Crystal record: VSbO2Se2 (Cmmm)

VSbO2Se2 was modelled from VNbO2Se2 (Cmmm; itself made from VO2 by substitution) by replacing Nb by Sb.

The geometry is from PBEsol (VASP, 520 eV cutoff) under symmetry constraints. Values from the machine-learned potential MACE-MPA-0 follow a separate relaxation.

Computing times, on virtual CPUs of a shared server
Method | k-points | One run
PBEsol (VASP) | 6×6×6 | 3.7 min on 16 CPUs
MACE-MPA-0 | n/a | under 1 s on 1 CPU
One run is the wall time to compute the 12-atom cell from scratch, at fixed geometry with those k-points, plus any analysis of its bands, orbitals and charges, which differs between methods.

A machine-learned potential finds that this structure, once disturbed, distorts and gains at least 114 meV per atom. The density of states is a broadened average over interpolated bands, and can be 20% or more from the value at the Fermi level itself. The spins were started antiparallel, and another order may lie lower. A review of the runs doubts the density of states, as the average over energy may be far from the value at the Fermi level itself, and can even change the other way.

Formation energy (eV/atom): PBEsol gives −0.991
Volume per atom (Å³): PBEsol gives 17.03, MACE-MPA-0 gives 17.98
Density of states within 0.4 eV of E_F (states/eV per atom): PBEsol gives 0.56

It has no band gap in PBEsol, and the states at the Fermi level are mainly V d and Se p.

At 0 K, MACE-MPA-0 finds it unstable, with imaginary vibration at the zone centre (down to 86i cm⁻¹).

The crystal is orthorhombic (Cmmm). Its 12-atom cell in extended XYZ format, in Å:
12
Lattice="0 0 6.929 -3.2287 4.5685 -3.4645 -3.2287 -4.5685 3.4645" pbc="T T T"
O -1.369 0 1.732
O -5.088 0 1.732
O -1.369 0 5.197
O -5.088 0 5.197
V -3.229 0 1.732
V -3.229 0 5.197
Se -3.229 -1.782 6.929
Se -3.229 1.782 0
Se -3.229 -1.782 3.464
Se -3.229 1.782 3.464
Sb 0 0 0
Sb 0 0 3.465